Relaxed structures: Ta2NbN3

One point defect at a time was put into Ta2NbN3: N vacancy (next to 3 Nb and 3 Ta); Nb-on-Ta antisite. The perfect cell has 24 atoms. Its lattice was held, and the atoms relaxed.

Ta2NbN3 (P-6m2), relaxed in PBE (VASP):
{"group": "P-6m2", "cell": {"a": 2.955, "c": 8.684}, "sites": [["N", "1e", "2/3", "1/3", 0], ["N", "2i", "2/3", "1/3", 0.3327], ["Nb", "1b", 0, 0, 0.5], ["Ta", "2g", 0, 0, 0.167]]}

A neutral N vacancy (next to 3 Nb and 3 Ta) in Ta2NbN3 (P-6m2), 24-atom cell, relaxed in PBE (VASP):
{"group": "P3m1", "cell": {"a": 5.909, "c": 8.684}, "sites": [["N", "1a", 0, 0, 0.0007], ["N", "1a", 0, 0, 0.3331], ["N", "3d", 0.0004, 0.5002, 0.3314], ["N", "3d", 0.0006, 0.5003, 0.0006], ["N", "3d", 0.0007, 0.5004, 0.6676], ["Nb", "1c", "2/3", "1/3", 0.5006], ["Nb", "3d", 0.1671, 0.3342, 0.4985], ["Ta", "1c", "2/3", "1/3", 0.1671], ["Ta", "1c", "2/3", "1/3", 0.8323], ["Ta", "3d", 0.1662, 0.3324, 0.167], ["Ta", "3d", 0.1667, 0.3334, 0.8345]]}

A neutral Nb-on-Ta antisite in Ta2NbN3 (P-6m2), 24-atom cell, relaxed in PBE (VASP):
{"group": "P3m1", "cell": {"a": 5.909, "c": 8.684}, "sites": [["N", "1b", "1/3", "2/3", 0.3327], ["N", "1b", "1/3", "2/3", 0.6676], ["N", "1b", "1/3", "2/3", 0.9997], ["N", "3d", 0.3332, 0.1666, 0.3327], ["N", "3d", 0.3351, 0.1676, 0.0003], ["N", "3d", 0.3352, 0.1676, 0.6671], ["Nb", "1a", 0, 0, 0.5005], ["Nb", "1a", 0, 0, 0.833], ["Nb", "3d", 0.5, 0, 0.5], ["Ta", "1a", 0, 0, 0.1665], ["Ta", "3d", 0.5, 0, 0.1671], ["Ta", "3d", 0.5005, 0.0009, 0.833]]}
